Relaxed structures: In5P2AsSb2

In In5P2AsSb2, one In atom in 25 (next to 2 P and 2 Sb) was replaced by Sn or Pb. All runs used one cell of 50 atoms, in which the atoms and the lattice relaxed.

In5P2AsSb2 (I-4m2), relaxed in SOGGA11 (VASP):
{"group": "I-4m2", "cell": {"a": 4.424, "c": 31.106}, "sites": [["As", "2c", 0, 0.5, 0.25], ["In", "2b", 0, 0, 0.5], ["In", "4e", 0, 0, 0.1126], ["In", "4e", 0, 0, 0.2979], ["P", "4f", 0, 0.5, 0.6574], ["Sb", "4f", 0, 0.5, 0.0561]]}

In5P2AsSb2 (I-4m2), relaxed in r2SCAN+rVV10 (our DFT code):
{"group": "I-4m2", "cell": {"a": 4.369, "c": 30.857}, "sites": [["As", "2c", 0, 0.5, 0.25], ["In", "2b", 0, 0, 0.5], ["In", "4e", 0, 0, 0.1112], ["In", "4e", 0, 0, 0.2981], ["P", "4f", 0, 0.5, 0.6566], ["Sb", "4f", 0, 0.5, 0.0555]]}

In5P2AsSb2 (I-4m2), relaxed in HSE06 (our DFT code):
{"group": "I-4m2", "cell": {"a": 4.384, "c": 30.985}, "sites": [["As", "2c", 0, 0.5, 0.25], ["In", "2b", 0, 0, 0.5], ["In", "4e", 0, 0, 0.111], ["In", "4e", 0, 0, 0.2983], ["P", "4f", 0, 0.5, 0.6564], ["Sb", "4f", 0, 0.5, 0.0554]]}

Sn substituting for In (next to 2 P and 2 Sb) in In5P2AsSb2 (I-4m2), 1 in 25, relaxed in r2SCAN (our DFT code) (doubtful: the k-mesh, or the interpolation on it, may be too coarse):
50
Lattice="-8.8132 4.3941 0 -4.4063 -8.7876 0 2.2035 -6.5909 15.5191" pbc="T T T"
In -6.61 -6.591 0.004
In -11.042 -2.184 0.011
In -6.585 -2.182 0.013
In -2.228 -2.212 0.013
In -6.584 2.185 0.011
Sb -11.016 -4.394 1.719
Sb -6.613 -4.391 1.722
Sb -2.204 -4.396 1.741
Sb -6.609 0.002 1.741
Sb -2.2 -0.003 1.722
In -4.405 -8.789 3.454
In -8.814 -4.392 3.454
In -4.416 -4.394 3.46
In -8.813 0 3.469
In -4.397 0 3.46
P -8.813 -6.587 4.862
P -4.406 -6.594 4.862
P -8.814 -2.198 4.868
P -4.406 -2.197 4.866
P 0.001 -2.196 4.868
In -11.015 -6.586 6.262
In -6.61 -6.591 6.253
In -2.204 -6.595 6.262
In -6.608 -2.191 6.263
In -2.205 -2.203 6.263
As -6.606 -8.786 7.753
As -2.203 -8.788 7.772
As -6.613 -4.395 7.753
As -2.207 -4.401 7.763
As -6.606 0.007 7.763
In -8.804 -8.798 9.236
In -4.413 -8.804 9.245
In -8.807 -4.378 9.245
In -4.416 -4.383 9.236
In 0 -4.394 9.24
P -4.406 -2.197 10.645
P -4.401 -10.99 10.651
P -8.814 -6.591 10.663
P -4.406 -6.59 10.663
P -0.005 -6.585 10.651
In -6.608 -10.988 12.024
In -6.611 -2.193 12.024
In -2.218 -10.999 12.076
Sn -6.61 -6.591 12.082
In -2.188 -6.576 12.076
Sb -2.209 -13.206 13.794
Sb -6.61 -8.814 13.811
Sb -2.203 -8.788 13.789
Sb -6.61 -4.367 13.811
Sb -2.197 -4.369 13.794

Sn substituting for In (next to 2 P and 2 Sb) in In5P2AsSb2 (I-4m2), 1 in 25, relaxed in PBEsol (our DFT code) (doubtful: the k-mesh, or the interpolation on it, may be too coarse):
50
Lattice="-8.765 4.3706 0 -4.3823 -8.7408 0 2.1914 -6.5557 15.4487" pbc="T T T"
In -6.574 -6.556 0.006
In -10.982 -2.172 0.009
In -6.547 -2.169 0.014
In -2.218 -2.201 0.014
In -6.547 2.173 0.009
Sb -10.956 -4.37 1.71
Sb -6.578 -4.367 1.714
Sb -2.19 -4.373 1.735
Sb -6.575 0.003 1.735
Sb -2.187 -0.004 1.714
In -4.38 -8.742 3.44
In -8.767 -4.369 3.44
In -4.392 -4.37 3.443
In -4.373 0 3.443
In -8.765 0 3.456
P -8.766 -6.553 4.838
P -4.381 -6.558 4.838
P -8.765 -2.187 4.845
P -4.382 -2.185 4.839
P 0 -2.184 4.845
In -10.955 -6.55 6.232
In -6.574 -6.556 6.219
In -2.192 -6.561 6.232
In -6.57 -2.177 6.23
In -2.194 -2.193 6.23
As -6.569 -8.74 7.714
As -2.191 -8.741 7.739
As -6.578 -4.371 7.714
As -2.197 -4.378 7.728
As -6.568 0.008 7.728
In -8.752 -8.751 9.197
In -4.391 -8.757 9.207
In -8.756 -4.354 9.207
In -4.395 -4.36 9.197
In 0 -4.37 9.2
P -4.371 -10.933 10.604
P -8.759 -6.556 10.616
P -4.388 -6.555 10.616
P -0.012 -6.549 10.604
P -4.382 -2.185 10.598
In -6.569 -10.931 11.962
In -2.2 -10.942 12.021
Sn -6.574 -6.556 12.039
In -2.182 -6.539 12.021
In -6.578 -2.18 11.962
Sb -2.198 -13.139 13.732
Sb -2.191 -8.741 13.725
Sb -2.184 -4.343 13.732
Sb -6.572 -8.778 13.752
Sb -6.575 -4.333 13.752

Sn substituting for In (next to 2 P and 2 Sb) in In5P2AsSb2 (I-4m2), 1 in 25, relaxed in SOGGA11 (VASP) (doubtful: the k-mesh, or the interpolation on it, may be too coarse):
50
Lattice="-8.901 4.4335 0 -4.45 -8.866 0 2.2255 -6.6497 15.4607" pbc="T T T"
In -6.675 -6.649 0.002
In -11.155 -2.194 0.007
In -6.644 -2.191 0.006
In -2.257 -2.241 0.006
In -6.646 2.195 0.007
Sb -11.126 -4.433 1.724
Sb -6.682 -4.424 1.729
Sb -2.219 -0.009 1.729
Sb -2.218 -4.434 1.765
Sb -6.683 0.001 1.765
In -4.446 -8.871 3.48
In -8.904 -4.427 3.48
In -4.464 -4.435 3.486
In -8.901 0 3.519
In -4.436 0.002 3.486
P -4.444 -6.655 4.869
P -8.906 -6.643 4.869
P -8.897 -2.221 4.888
P -4.45 -2.216 4.87
P -0.003 -2.211 4.888
In -6.675 -6.649 6.224
In -2.224 -6.663 6.252
In -11.126 -6.636 6.252
In -6.665 -2.201 6.253
In -2.235 -2.232 6.253
As -6.664 -8.864 7.715
As -6.687 -4.435 7.715
As -2.241 -4.449 7.742
As -6.659 0.016 7.742
As -2.225 -8.866 7.765
In -8.873 -8.865 9.195
In -4.463 -8.877 9.215
In -8.887 -4.422 9.215
In -4.478 -4.434 9.195
In 0 -4.433 9.183
P -4.421 -11.094 10.58
P -8.86 -6.65 10.619
P -4.491 -6.649 10.619
P -0.029 -6.638 10.58
P -4.45 -2.216 10.565
In -6.664 -11.084 11.899
In -6.687 -2.215 11.899
In -2.215 -11.112 11.986
Sn -6.675 -6.649 12.04
In -2.234 -6.62 11.986
Sb -2.232 -13.346 13.716
Sb -6.675 -8.911 13.735
Sb -2.225 -8.866 13.7
Sb -6.675 -4.388 13.735
Sb -2.217 -4.386 13.716

Sn substituting for In (next to 2 P and 2 Sb) in In5P2AsSb2 (I-4m2), 1 in 25, relaxed in r2SCAN+rVV10 (our DFT code) (doubtful: the k-mesh, or the interpolation on it, may be too coarse):
50
Lattice="-8.7766 4.375 0 -4.3881 -8.7496 0 2.1943 -6.5623 15.442" pbc="T T T"
In -6.582 -6.562 0.004
In -10.996 -2.174 0.01
In -6.557 -2.172 0.013
In -2.22 -2.203 0.013
In -6.557 2.175 0.01
Sb -10.971 -4.375 1.71
Sb -6.586 -4.371 1.714
Sb -2.194 -4.377 1.735
Sb -6.583 0.002 1.735
Sb -2.191 -0.003 1.714
In -4.386 -8.751 3.438
In -8.778 -4.373 3.438
In -4.398 -4.374 3.444
In -4.379 0 3.444
In -8.777 0 3.455
P -8.777 -6.559 4.839
P -4.388 -6.565 4.839
P -8.777 -2.189 4.845
P -4.388 -2.187 4.842
P 0 -2.186 4.845
In -10.969 -6.557 6.231
In -6.582 -6.562 6.221
In -2.195 -6.567 6.231
In -6.58 -2.181 6.232
In -2.196 -2.194 6.232
As -6.579 -8.748 7.714
As -2.194 -8.75 7.734
As -6.586 -4.376 7.714
As -2.198 -4.382 7.724
As -6.578 0.008 7.724
In -8.767 -8.759 9.19
In -4.395 -8.765 9.199
In -8.77 -4.36 9.199
In -4.398 -4.365 9.19
In 0 -4.375 9.193
P -4.382 -10.943 10.597
P -8.777 -6.563 10.61
P -4.388 -6.562 10.61
P -0.006 -6.557 10.597
P -4.388 -2.187 10.591
In -2.209 -10.952 12.014
In -6.581 -10.94 11.961
Sn -6.582 -6.562 12.023
In -2.179 -6.547 12.014
In -6.584 -2.185 11.961
Sb -2.2 -13.151 13.725
Sb -6.582 -8.778 13.743
Sb -2.194 -8.75 13.718
Sb -6.583 -4.347 13.743
Sb -2.188 -4.349 13.725

Sn substituting for In (next to 2 P and 2 Sb) in In5P2AsSb2 (I-4m2), 1 in 25, relaxed in HSE06 (our DFT code):
50
Lattice="-8.8196 4.3807 0 -4.4105 -8.7627 0 2.2046 -6.5717 15.4993" pbc="T T T"
In -6.615 -6.572 0.003
In -11.049 -2.18 0.007
In -6.592 -2.177 0.009
In -2.228 -2.205 0.009
In -6.591 2.179 0.007
Sb -11.025 -4.382 1.719
Sb -6.617 -4.379 1.721
Sb -2.206 -4.383 1.738
Sb -6.614 0.001 1.738
Sb -2.203 -0.003 1.721
In -4.409 -8.765 3.44
In -8.821 -4.379 3.44
In -4.419 -4.38 3.448
In -4.401 -0.002 3.448
In -8.82 -0.001 3.454
P -8.819 -6.57 4.85
P -4.412 -6.575 4.85
P -8.82 -2.193 4.857
P -4.41 -2.191 4.859
P 0 -2.189 4.857
In -11.022 -6.569 6.245
In -6.615 -6.572 6.242
In -2.208 -6.576 6.245
In -6.615 -2.19 6.252
In -2.205 -2.192 6.252
As -2.205 -4.387 7.75
As -6.615 0.005 7.75
As -6.615 -8.758 7.752
As -2.206 -8.763 7.755
As -6.615 -4.387 7.752
In -8.822 -8.768 9.231
In -4.411 -8.771 9.237
In -8.82 -4.373 9.237
In -4.408 -4.377 9.231
In 0 -4.381 9.233
P -4.43 -10.956 10.643
P 0.019 -6.569 10.643
P -4.41 -2.191 10.64
P -8.856 -6.573 10.659
P -4.374 -6.572 10.659
In -6.625 -10.951 12.024
Sn -6.615 -6.572 12.044
In -6.605 -2.193 12.024
In -2.248 -10.965 12.057
In -2.163 -6.56 12.057
Sb -2.212 -13.163 13.783
Sb -6.616 -8.775 13.801
Sb -2.206 -8.763 13.776
Sb -6.614 -4.37 13.801
Sb -2.199 -4.362 13.783

Pb substituting for In (next to 2 P and 2 Sb) in In5P2AsSb2 (I-4m2), 1 in 25, relaxed in r2SCAN (our DFT code) (doubtful: the k-mesh, or the interpolation on it, may be too coarse):
50
Lattice="-8.8349 4.3909 0 -4.4168 -8.7806 0 2.209 -6.5858 15.5449" pbc="T T T"
In -6.626 -6.585 0.003
In -11.079 -2.193 0.022
In -6.592 -2.19 0.027
In -2.242 -2.2 0.027
In -6.59 2.194 0.022
Sb -11.043 -4.39 1.746
Sb -6.618 -4.394 1.739
Sb -2.211 -4.393 1.749
Sb -6.624 0.003 1.749
Sb -2.217 0.004 1.739
In -4.421 -8.783 3.459
In -8.83 -4.387 3.459
In -4.42 -4.391 3.47
In -8.835 0 3.467
In -4.414 0.001 3.47
P -8.829 -6.582 4.873
P -4.422 -6.589 4.873
P -8.833 -2.196 4.872
P -4.417 -2.195 4.882
P -0.002 -2.194 4.872
In -11.039 -6.587 6.257
In -6.626 -6.585 6.272
In -2.212 -6.584 6.257
In -6.629 -2.205 6.273
In -2.205 -2.185 6.273
As -2.208 -8.781 7.746
As -6.629 -8.771 7.782
As -6.623 -4.399 7.782
As -2.198 -4.387 7.755
As -6.637 -0.003 7.755
In -8.857 -8.787 9.241
In -4.401 -8.788 9.242
In -8.85 -4.382 9.242
In -4.395 -4.383 9.241
In 0 -4.39 9.252
P -8.968 -6.585 10.627
P -4.283 -6.586 10.627
P -4.453 -10.974 10.662
P 0.037 -6.588 10.662
P -4.417 -2.195 10.662
In -6.643 -10.981 12.063
In -2.279 -10.979 12.084
Pb -6.626 -6.585 12.082
In -2.137 -6.582 12.084
In -6.608 -2.19 12.063
Sb -2.216 -13.177 13.818
Sb -2.208 -8.781 13.817
Sb -2.201 -4.385 13.818
Sb -6.627 -8.86 13.899
Sb -6.624 -4.311 13.899

Pb substituting for In (next to 2 P and 2 Sb) in In5P2AsSb2 (I-4m2), 1 in 25, relaxed in PBEsol (our DFT code) (doubtful: the k-mesh, or the interpolation on it, may be too coarse):
50
Lattice="-8.7833 4.369 0 -4.3912 -8.7371 0 2.1961 -6.5531 15.4746" pbc="T T T"
In -6.587 -6.553 0.003
In -11.018 -2.181 0.022
In -6.549 -2.178 0.029
In -2.234 -2.19 0.029
In -6.548 2.182 0.022
Sb -10.979 -4.368 1.735
Sb -6.581 -4.373 1.729
Sb -2.198 -4.372 1.741
Sb -6.585 0.004 1.741
Sb -2.202 0.005 1.729
In -4.395 -8.741 3.445
In -8.779 -4.365 3.445
In -4.396 -4.371 3.455
In -8.783 0 3.454
In -4.387 0.002 3.455
P -4.395 -6.558 4.848
P -8.779 -6.548 4.848
P -8.781 -2.185 4.848
P -0.002 -2.183 4.848
P -4.391 -2.184 4.854
In -10.976 -6.552 6.228
In -6.587 -6.553 6.236
In -2.198 -6.553 6.228
In -6.589 -2.189 6.24
In -2.194 -2.179 6.24
As -6.588 -8.73 7.74
As -2.195 -8.737 7.719
As -6.586 -4.375 7.74
As -2.189 -4.369 7.723
As -6.594 0 7.723
In -8.796 -8.744 9.202
In -4.382 -8.747 9.205
In -8.792 -4.359 9.205
In -4.378 -4.361 9.202
In 0 -4.369 9.211
P -4.414 -10.922 10.615
P -8.885 -6.552 10.588
P -4.289 -6.553 10.588
P 0.024 -6.553 10.615
P -4.391 -2.184 10.612
In -6.599 -10.931 11.996
In -2.25 -10.928 12.028
In -2.141 -6.547 12.028
In -6.576 -2.175 11.996
Pb -6.587 -6.553 12.058
Sb -2.204 -13.115 13.753
Sb -6.587 -8.832 13.838
Sb -2.195 -8.737 13.751
Sb -2.186 -4.359 13.753
Sb -6.587 -4.273 13.838

Pb substituting for In (next to 2 P and 2 Sb) in In5P2AsSb2 (I-4m2), 1 in 25, relaxed in SOGGA11 (VASP) (doubtful: the k-mesh, or the interpolation on it, may be too coarse):
50
Lattice="-8.9312 4.4267 0 -4.4654 -8.853 0 2.2329 -6.6399 15.4996" pbc="T T T"
In -11.222 -2.208 0.013
In -6.649 -2.195 0.035
In -2.282 -2.231 0.035
In -6.641 2.209 0.013
Sb -11.164 -4.426 1.753
Sb -6.682 -4.431 1.751
Sb -2.23 -4.44 1.777
Sb -6.701 0.014 1.777
Sb -2.249 0.005 1.751
In -4.473 -8.863 3.477
In -8.924 -4.416 3.477
In -4.468 -4.427 3.508
In -8.931 0 3.516
In -4.463 0.001 3.508
P -4.47 -6.653 4.88
P -8.926 -6.627 4.88
P -8.92 -2.219 4.893
P -4.466 -2.213 4.904
P -0.011 -2.207 4.893
In -11.162 -6.636 6.235
In -6.698 -6.64 6.248
In -2.235 -6.644 6.235
In -6.696 -2.231 6.274
In -2.235 -2.195 6.274
As -2.233 -8.853 7.727
As -2.225 -4.432 7.728
As -6.707 0.006 7.728
As -6.703 -8.833 7.769
As -6.694 -4.446 7.769
In -8.956 -8.838 9.206
In -4.448 -8.839 9.206
In -8.948 -4.44 9.206
In -4.44 -4.441 9.206
In 0 -4.427 9.202
P -4.511 -11.059 10.584
P -9.035 -6.639 10.618
P -4.361 -6.64 10.618
P 0.045 -6.647 10.584
P -4.466 -2.213 10.58
In -6.723 -11.06 11.96
In -2.327 -11.073 11.994
In -2.139 -6.633 11.994
In -6.673 -2.219 11.96
Pb -6.698 -6.64 12.058
Sb -2.251 -13.298 13.74
Sb -2.233 -8.853 13.748
Sb -2.214 -4.408 13.74
Sb -6.696 -8.952 13.856
Sb -6.7 -4.327 13.856
In -4.465 -13.28 15.494

Pb substituting for In (next to 2 P and 2 Sb) in In5P2AsSb2 (I-4m2), 1 in 25, relaxed in r2SCAN+rVV10 (our DFT code) (doubtful: the k-mesh, or the interpolation on it, may be too coarse):
50
Lattice="-8.7988 4.3713 0 -4.3987 -8.7413 0 2.2 -6.5563 15.4658" pbc="T T T"
In -6.598 -6.556 0.004
In -11.036 -2.181 0.021
In -6.565 -2.178 0.027
In -2.234 -2.192 0.027
In -6.561 2.182 0.021
Sb -10.998 -4.37 1.736
Sb -6.591 -4.373 1.73
Sb -2.202 -4.374 1.742
Sb -6.597 0.004 1.742
Sb -2.207 0.003 1.73
In -4.403 -8.744 3.441
In -8.794 -4.367 3.441
In -4.403 -4.371 3.455
In -8.798 0.001 3.452
In -4.396 0 3.455
P -8.792 -6.552 4.848
P -4.405 -6.56 4.848
P -8.796 -2.187 4.849
P -0.002 -2.183 4.849
P -4.399 -2.185 4.859
In -10.994 -6.557 6.224
In -6.598 -6.556 6.239
In -2.203 -6.554 6.224
In -6.602 -2.196 6.242
In -2.196 -2.174 6.242
As -6.602 -8.731 7.744
As -2.199 -8.741 7.706
As -6.595 -4.381 7.744
As -2.188 -4.368 7.715
As -6.61 -0.002 7.715
In -8.821 -8.748 9.194
In -4.383 -8.749 9.194
In -8.814 -4.363 9.194
In -4.376 -4.364 9.194
In 0 -4.371 9.204
P -4.437 -10.924 10.607
P -8.934 -6.555 10.575
P -4.263 -6.556 10.575
P 0.039 -6.558 10.607
P -4.399 -2.185 10.607
In -6.617 -10.928 12
In -2.274 -10.931 12.023
Pb -6.598 -6.556 12.015
In -2.124 -6.552 12.023
In -6.58 -2.183 12
Sb -2.208 -13.12 13.746
Sb -2.199 -8.741 13.746
Sb -2.19 -4.363 13.746
Sb -6.6 -8.816 13.828
Sb -6.597 -4.296 13.828

Pb substituting for In (next to 2 P and 2 Sb) in In5P2AsSb2 (I-4m2), 1 in 25, relaxed in HSE06 (our DFT code):
50
Lattice="-8.8263 4.382 0 -4.4138 -8.7654 0 2.2062 -6.5737 15.5283" pbc="T T T"
In -6.62 -6.574 -0.001
In -11.068 -2.193 0.024
In -6.59 -2.192 0.025
In -2.237 -2.191 0.025
In -6.585 2.192 0.024
Sb -11.033 -4.383 1.747
Sb -6.611 -4.391 1.736
Sb -2.209 -4.383 1.742
Sb -6.617 0 1.742
Sb -2.216 0.008 1.736
In -4.42 -8.769 3.449
In -8.821 -4.38 3.449
In -4.414 -4.383 3.46
In -8.827 -0.001 3.454
In -4.412 0 3.46
P -8.821 -6.572 4.86
P -4.42 -6.577 4.86
P -8.824 -2.194 4.86
P -4.413 -2.192 4.872
P -0.003 -2.189 4.86
In -11.029 -6.577 6.245
In -2.212 -6.571 6.245
In -6.62 -6.574 6.264
In -6.624 -2.205 6.264
In -2.202 -2.178 6.264
As -2.207 -8.765 7.732
As -2.192 -4.378 7.743
As -6.635 -0.005 7.743
As -6.626 -8.755 7.779
As -6.615 -4.393 7.779
In -8.858 -8.768 9.238
In -4.394 -8.769 9.237
In -8.847 -4.379 9.237
In -4.383 -4.38 9.238
In 0 -4.383 9.248
P -8.982 -6.573 10.62
P -4.258 -6.576 10.62
P -4.464 -10.954 10.656
P 0.05 -6.577 10.656
P -4.413 -2.192 10.658
In -6.645 -10.959 12.066
In -2.293 -10.957 12.073
Pb -6.62 -6.574 12.057
In -2.122 -6.573 12.073
In -6.596 -2.19 12.066
Sb -2.214 -13.148 13.808
Sb -2.207 -8.765 13.806
Sb -2.2 -4.382 13.808
Sb -6.624 -8.835 13.89
Sb -6.617 -4.314 13.89
